Relaxed structures: Mg2Ge

In Mg2Ge, one Mg atom in 32 was replaced by Nb, Ta or Ir. All runs used one cell of 48 atoms, in which the atoms and the lattice relaxed.

Mg2Ge (Fm-3m), relaxed in HISS (our DFT code):
{"group": "Fm-3m", "cell": {"a": 6.368}, "sites": [["Ge", "4a", 0, 0, 0], ["Mg", "8c", 0.25, 0.25, 0.25]]}

Nb substituting for Mg in Mg2Ge (Fm-3m), 1 in 32, spin-polarized, relaxed in r2SCAN (our DFT code):
{"group": "I-43m", "cell": {"a": 12.721}, "sites": [["Ge", "8c", 0.1226, 0.1226, 0.8774], ["Ge", "24g", 0.125, 0.3748, 0.6252], ["Mg", "6b", 0, 0, 0.5], ["Mg", "8c", 0.2486, 0.2486, 0.7514], ["Mg", "12d", 0, 0.25, 0.5], ["Mg", "12e", 0, 0, 0.2497], ["Mg", "24g", 0.0015, 0.2506, 0.2506], ["Nb", "2a", 0, 0, 0]]}

Nb substituting for Mg in Mg2Ge (Fm-3m), 1 in 32, spin-polarized, relaxed in PBEsol (our DFT code) (doubtful):
{"group": "I-43m", "cell": {"a": 12.705}, "sites": [["Ge", "8c", 0.1201, 0.1201, 0.8799], ["Ge", "24g", 0.125, 0.3746, 0.6254], ["Mg", "6b", 0, 0, 0.5], ["Mg", "8c", 0.2472, 0.2472, 0.7528], ["Mg", "12d", 0, 0.25, 0.5], ["Mg", "12e", 0, 0, 0.2502], ["Mg", "24g", 0.0023, 0.2506, 0.2506], ["Nb", "2a", 0, 0, 0]]}

Nb substituting for Mg in Mg2Ge (Fm-3m), 1 in 32, spin-polarized, relaxed in vdW-DF2 (VASP) (doubtful):
{"group": "I-43m", "cell": {"a": 12.978}, "sites": [["Ge", "8c", 0.1227, 0.1227, 0.8773], ["Ge", "24g", 0.1248, 0.1248, 0.3746], ["Mg", "6b", 0, 0, 0.5], ["Mg", "8c", 0.2489, 0.2489, 0.7511], ["Mg", "12d", 0, 0.25, 0.5], ["Mg", "12e", 0, 0, 0.2482], ["Mg", "24g", 0.0013, 0.2512, 0.2512], ["Nb", "2a", 0, 0, 0]]}

Nb substituting for Mg in Mg2Ge (Fm-3m), 1 in 32, spin-polarized, relaxed in r2SCAN+rVV10 (our DFT code):
{"group": "I-43m", "cell": {"a": 12.692}, "sites": [["Ge", "8c", 0.1226, 0.1226, 0.8774], ["Ge", "24g", 0.125, 0.3748, 0.6252], ["Mg", "6b", 0, 0, 0.5], ["Mg", "8c", 0.2486, 0.2486, 0.7514], ["Mg", "12d", 0, 0.25, 0.5], ["Mg", "12e", 0, 0, 0.2497], ["Mg", "24g", 0.0016, 0.2505, 0.2505], ["Nb", "2a", 0, 0, 0]]}

Ta substituting for Mg in Mg2Ge (Fm-3m), 1 in 32, spin-polarized, relaxed in r2SCAN (our DFT code):
{"group": "I-43m", "cell": {"a": 12.714}, "sites": [["Ge", "8c", 0.1213, 0.1213, 0.8787], ["Ge", "24g", 0.125, 0.3746, 0.6254], ["Mg", "6b", 0, 0, 0.5], ["Mg", "8c", 0.248, 0.248, 0.752], ["Mg", "12d", 0, 0.25, 0.5], ["Mg", "12e", 0, 0, 0.2499], ["Mg", "24g", 0.0021, 0.2507, 0.2507], ["Ta", "2a", 0, 0, 0]]}

Ta substituting for Mg in Mg2Ge (Fm-3m), 1 in 32, spin-polarized, relaxed in PBEsol (our DFT code) (doubtful):
{"group": "I-43m", "cell": {"a": 12.7}, "sites": [["Ge", "8c", 0.1191, 0.1191, 0.8809], ["Ge", "24g", 0.1249, 0.3743, 0.6257], ["Mg", "6b", 0, 0, 0.5], ["Mg", "8c", 0.2466, 0.2466, 0.7534], ["Mg", "12d", 0, 0.25, 0.5], ["Mg", "12e", 0, 0, 0.2509], ["Mg", "24g", 0.0029, 0.2506, 0.2506], ["Ta", "2a", 0, 0, 0]]}

Ta substituting for Mg in Mg2Ge (Fm-3m), 1 in 32, spin-polarized, relaxed in vdW-DF2 (VASP) (doubtful):
{"group": "I-43m", "cell": {"a": 12.979}, "sites": [["Ge", "8c", 0.1218, 0.1218, 0.8782], ["Ge", "24g", 0.1248, 0.1248, 0.3746], ["Mg", "6b", 0, 0, 0.5], ["Mg", "8c", 0.2488, 0.2488, 0.7512], ["Mg", "12d", 0, 0.25, 0.5], ["Mg", "12e", 0, 0, 0.2483], ["Mg", "24g", 0.0016, 0.2513, 0.2513], ["Ta", "2a", 0, 0, 0]]}

Ta substituting for Mg in Mg2Ge (Fm-3m), 1 in 32, spin-polarized, relaxed in r2SCAN+rVV10 (our DFT code):
{"group": "I-43m", "cell": {"a": 12.685}, "sites": [["Ge", "8c", 0.1214, 0.1214, 0.8786], ["Ge", "24g", 0.125, 0.3747, 0.6253], ["Mg", "6b", 0, 0, 0.5], ["Mg", "8c", 0.248, 0.248, 0.752], ["Mg", "12d", 0, 0.25, 0.5], ["Mg", "12e", 0, 0, 0.2499], ["Mg", "24g", 0.002, 0.2507, 0.2507], ["Ta", "2a", 0, 0, 0]]}

Ta substituting for Mg in Mg2Ge (Fm-3m), 1 in 32, spin-polarized, relaxed in HISS (our DFT code):
{"group": "I-43m", "cell": {"a": 12.715}, "sites": [["Ge", "8c", 0.1213, 0.1213, 0.8787], ["Ge", "24g", 0.1249, 0.3745, 0.6255], ["Mg", "6b", 0, 0, 0.5], ["Mg", "8c", 0.248, 0.248, 0.752], ["Mg", "12d", 0, 0.25, 0.5], ["Mg", "12e", 0, 0, 0.2503], ["Mg", "24g", 0.0025, 0.2507, 0.2507], ["Ta", "2a", 0, 0, 0]]}

Ta substituting for Mg in Mg2Ge (Fm-3m), 1 in 32, spin-polarized, relaxed in HSE06 (our DFT code):
{"group": "I-43m", "cell": {"a": 12.742}, "sites": [["Ge", "8c", 0.121, 0.121, 0.879], ["Ge", "24g", 0.1249, 0.3745, 0.6255], ["Mg", "6b", 0, 0, 0.5], ["Mg", "8c", 0.2478, 0.2478, 0.7522], ["Mg", "12d", 0, 0.25, 0.5], ["Mg", "12e", 0, 0, 0.2502], ["Mg", "24g", 0.0024, 0.2507, 0.2507], ["Ta", "2a", 0, 0, 0]]}

Ir substituting for Mg in Mg2Ge (Fm-3m), 1 in 32, spin-polarized, relaxed in r2SCAN (our DFT code):
{"group": "I-43m", "cell": {"a": 12.683}, "sites": [["Ge", "8c", 0.1212, 0.1212, 0.8788], ["Ge", "24g", 0.1245, 0.1245, 0.374], ["Ir", "2a", 0, 0, 0], ["Mg", "6b", 0, 0, 0.5], ["Mg", "8c", 0.25, 0.25, 0.25], ["Mg", "12d", 0, 0.25, 0.5], ["Mg", "12e", 0, 0, 0.2406], ["Mg", "24g", 0.0006, 0.2499, 0.7501]]}

Ir substituting for Mg in Mg2Ge (Fm-3m), 1 in 32, spin-polarized, relaxed in PBEsol (our DFT code):
{"group": "I-43m", "cell": {"a": 12.673}, "sites": [["Ge", "8c", 0.1197, 0.1197, 0.8803], ["Ge", "24g", 0.1245, 0.1245, 0.374], ["Ir", "2a", 0, 0, 0], ["Mg", "6b", 0, 0, 0.5], ["Mg", "8c", 0.2493, 0.2493, 0.7507], ["Mg", "12d", 0, 0.25, 0.5], ["Mg", "12e", 0, 0, 0.2417], ["Mg", "24g", 0.0006, 0.2496, 0.7504]]}

Ir substituting for Mg in Mg2Ge (Fm-3m), 1 in 32, spin-polarized, relaxed in vdW-DF2 (VASP):
{"group": "I-43m", "cell": {"a": 12.952}, "sites": [["Ge", "8c", 0.1254, 0.1254, 0.8746], ["Ge", "24g", 0.1234, 0.1234, 0.3732], ["Ir", "2a", 0, 0, 0], ["Mg", "6b", 0, 0, 0.5], ["Mg", "8c", 0.2471, 0.2471, 0.2471], ["Mg", "12d", 0, 0.25, 0.5], ["Mg", "12e", 0, 0, 0.2353], ["Mg", "24g", 0.0025, 0.2509, 0.7491]]}

Ir substituting for Mg in Mg2Ge (Fm-3m), 1 in 32, spin-polarized, relaxed in r2SCAN+rVV10 (our DFT code):
{"group": "I-43m", "cell": {"a": 12.653}, "sites": [["Ge", "8c", 0.1212, 0.1212, 0.8788], ["Ge", "24g", 0.1244, 0.1244, 0.3739], ["Ir", "2a", 0, 0, 0], ["Mg", "6b", 0, 0, 0.5], ["Mg", "8c", 0.2499, 0.2499, 0.7501], ["Mg", "12d", 0, 0.25, 0.5], ["Mg", "12e", 0, 0, 0.2408], ["Mg", "24g", 0.0006, 0.2499, 0.7501]]}
